Relaxed structures: LaGdO3

In LaGdO3, every Gd atom was replaced by Eu, Er or Lu. Each began in the structure of LaGdO3, and the atoms and the lattice relaxed within its symmetry.

LaLuO3 (P3m1), held on the lattice of LaGdO3, relaxed in PBEsol (VASP):
{"group": "P3m1", "cell": {"a": 3.811, "c": 5.931}, "sites": [["La", "1a", 0, 0, 0.2235], ["Lu", "1b", "1/3", "2/3", 0.7279], ["O", "1a", 0, 0, 0.6748], ["O", "1b", "1/3", "2/3", 0.3716], ["O", "1c", "2/3", "1/3", 0.0022]]}
